Relaxed structures: CaCrOS

In CaCrOS, every S atom was replaced by Se or Te. Each began in the structure of CaCrOS, and the atoms and the lattice relaxed within its symmetry.

CaCrOS (started in Cmc21), spin-polarized, relaxed in r2SCAN:
{"group": "Pmn2_1", "cell": {"a": 3.75, "b": 6.531, "c": 11.319}, "sites": [["Ca", "2a", 0, 0.0878, 0.0025], ["Ca", "2a", 0, 0.4122, 0.5025], ["Cr", "2a", 0, 0.7356, 0.2352], ["Cr", "2a", 0, 0.7645, 0.7352], ["O", "2a", 0, 0.7441, 0.5673], ["O", "2a", 0, 0.7559, 0.0673], ["S", "2a", 0, 0.0803, 0.3177], ["S", "2a", 0, 0.4197, 0.8176]]}

CaCrOSe (Pmn21), spin-polarized, unstable to distortion according to a learned potential, relaxed in HISS:
{"group": "Pmn2_1", "cell": {"a": 3.789, "b": 6.67, "c": 12.297}, "sites": [["Ca", "2a", 0, 0.0864, 0.0019], ["Ca", "2a", 0, 0.4137, 0.5021], ["Cr", "2a", 0, 0.7316, 0.2227], ["Cr", "2a", 0, 0.7706, 0.7225], ["O", "2a", 0, 0.7423, 0.5681], ["O", "2a", 0, 0.758, 0.068], ["Se", "2a", 0, 0.084, 0.3303], ["Se", "2a", 0, 0.4164, 0.8297]]}

CaCrOTe (Pmn21), spin-polarized, relaxed in r2SCAN (doubtful):
{"group": "Pmn2_1", "cell": {"a": 3.881, "b": 6.663, "c": 13.21}, "sites": [["Ca", "2a", 0, 0.0963, 0.0466], ["Ca", "2a", 0, 0.4021, 0.5037], ["Cr", "2a", 0, 0.6607, 0.7116], ["Cr", "2a", 0, 0.6992, 0.2076], ["O", "2a", 0, 0.7313, 0.5737], ["O", "2a", 0, 0.7532, 0.0643], ["Te", "2a", 0, 0.1157, 0.2919], ["Te", "2a", 0, 0.3601, 0.8461]]}

CaCrOTe (Pmn21), spin-polarized, relaxed in HISS (doubtful):
{"group": "Pmn2_1", "cell": {"a": 4.048, "b": 6.822, "c": 12.894}, "sites": [["Ca", "2a", 0, 0.0945, 0.0407], ["Ca", "2a", 0, 0.4093, 0.5], ["Cr", "2a", 0, 0.6857, 0.7154], ["Cr", "2a", 0, 0.7174, 0.2116], ["O", "2a", 0, 0.7369, 0.5697], ["O", "2a", 0, 0.7476, 0.0663], ["Te", "2a", 0, 0.1041, 0.2984], ["Te", "2a", 0, 0.371, 0.8434]]}

CaCrOTe (Pmn21), spin-polarized, relaxed in HSE06 (doubtful):
{"group": "Pmn2_1", "cell": {"a": 3.882, "b": 6.723, "c": 13.282}, "sites": [["Ca", "2a", 0, 0.0992, 0.0475], ["Ca", "2a", 0, 0.399, 0.5029], ["Cr", "2a", 0, 0.6578, 0.7121], ["Cr", "2a", 0, 0.7093, 0.2079], ["O", "2a", 0, 0.7279, 0.5745], ["O", "2a", 0, 0.7561, 0.0633], ["Te", "2a", 0, 0.119, 0.2914], ["Te", "2a", 0, 0.3564, 0.8459]]}

CaCrOSe (Pmn21), held on the lattice of CaCrOS, spin-polarized, relaxed in PBEsol:
{"group": "Pmn2_1", "cell": {"a": 3.684, "b": 6.358, "c": 11.151}, "sites": [["Ca", "2a", 0, 0.0855, 0.0063], ["Ca", "2a", 0, 0.4145, 0.5063], ["Cr", "2a", 0, 0.7424, 0.2282], ["Cr", "2a", 0, 0.7574, 0.7282], ["O", "2a", 0, 0.7477, 0.5637], ["O", "2a", 0, 0.7523, 0.0637], ["Se", "2a", 0, 0.0804, 0.3244], ["Se", "2a", 0, 0.4196, 0.8245]]}

CaCrOSe (Pmn21), held on the lattice of CaCrOS, spin-polarized, relaxed in r2SCAN:
{"group": "Pmn2_1", "cell": {"a": 3.752, "b": 6.531, "c": 11.316}, "sites": [["Ca", "2a", 0, 0.0891, 0.0072], ["Ca", "2a", 0, 0.4109, 0.5069], ["Cr", "2a", 0, 0.735, 0.2283], ["Cr", "2a", 0, 0.764, 0.7286], ["O", "2a", 0, 0.7421, 0.5633], ["O", "2a", 0, 0.7578, 0.0631], ["Se", "2a", 0, 0.0769, 0.3238], ["Se", "2a", 0, 0.4225, 0.8243]]}

CaCrOSe (Pmn21), held on the lattice of CaCrOS, spin-polarized, relaxed in HISS:
{"group": "Pmn2_1", "cell": {"a": 3.869, "b": 6.661, "c": 11.279}, "sites": [["Ca", "2a", 0, 0.088, 0.0063], ["Ca", "2a", 0, 0.4121, 0.506], ["Cr", "2a", 0, 0.7455, 0.2288], ["Cr", "2a", 0, 0.7543, 0.7291], ["O", "2a", 0, 0.7443, 0.5628], ["O", "2a", 0, 0.7555, 0.0625], ["Se", "2a", 0, 0.0777, 0.325], ["Se", "2a", 0, 0.4218, 0.825]]}
